Relaxed structures: Si4GeSn3

One point defect at a time was put into Si4GeSn3: Si vacancy (site 1 of 3); Ge vacancy. The perfect cell has 32 atoms. Its lattice was held, and the atoms relaxed.

Si4GeSn3 (Amm2), relaxed in PBEsol (VASP):
{"group": "Amm2", "cell": {"a": 4.173, "b": 8.204, "c": 11.826}, "sites": [["Ge", "2b", 0.5, 0, 0.6372], ["Si", "2a", 0, 0, 0.2616], ["Si", "2a", 0, 0, 0.7508], ["Si", "4d", 0, 0.2494, 0.8641], ["Sn", "2b", 0.5, 0, 0.1379], ["Sn", "4e", 0.5, 0.242, 0.4922]]}

A neutral Si vacancy (site 1 of 3) in Si4GeSn3 (Amm2), 32-atom cell, relaxed in PBEsol (VASP):
31
Lattice="-8.3461 0 0 4.173 -8.204 0 0 0 11.8257" pbc="T T T"
Sn -2.154 -6.058 0.147
Sn -6.327 -2.15 0.147
Sn 2.023 -6.033 0.166
Sn -2.15 -2.174 0.166
Si -4.221 -6.154 1.7
Si -0.084 -6.194 1.701
Si -0.048 -2.053 1.7
Si -4.257 -2.013 1.701
Si -4.241 -4.087 2.886
Si -0.068 -4.12 2.886
Si -4.16 -0.002 3.073
Ge -0.246 -0.002 3.163
Ge -6.298 -0.002 4.27
Sn 2.019 -4.309 4.387
Sn -2.154 -3.899 4.387
Sn 2.019 -6.705 5.923
Sn -2.154 -1.502 5.923
Sn -2.142 -6.182 6.032
Sn -6.315 -2.025 6.032
Si -4.275 -6.182 7.504
Si -0.021 -6.176 7.517
Si -4.194 -2.031 7.517
Si -0.102 -2.025 7.504
Si -4.237 -4.11 8.812
Si -0.064 -4.097 8.812
Si -4.252 -0.002 8.78
Si -0.05 -0.002 8.771
Ge -2.152 -4.122 10.168
Ge 2.021 -4.085 10.168
Sn -6.327 -0.002 10.262
Sn -2.148 -0.002 10.26

A neutral Ge vacancy in Si4GeSn3 (Amm2), 32-atom cell, relaxed in PBEsol (VASP):
{"group": "Cmm2", "cell": {"a": 8.346, "b": 16.408, "c": 11.826}, "sites": [["Ge", "2a", 0, 0, 0.367], ["Ge", "4e", 0, 0.2501, 0.8583], ["Si", "4c", 0.25, 0.25, 0.2419], ["Si", "4c", 0.25, 0.25, 0.7441], ["Si", "4d", 0.2373, 0, 0.249], ["Si", "4d", 0.2469, 0, 0.7402], ["Si", "8f", 0.2456, 0.3765, 0.6337], ["Si", "8f", 0.2458, 0.1245, 0.1386], ["Sn", "2a", 0, 0, 0.8663], ["Sn", "2b", 0, 0.5, 0.8637], ["Sn", "4e", 0, 0.1265, 0.5092], ["Sn", "4e", 0, 0.1315, 0.0058], ["Sn", "4e", 0, 0.2638, 0.3673], ["Sn", "4e", 0, 0.3697, 0.0094], ["Sn", "4e", 0, 0.4081, 0.5005]]}
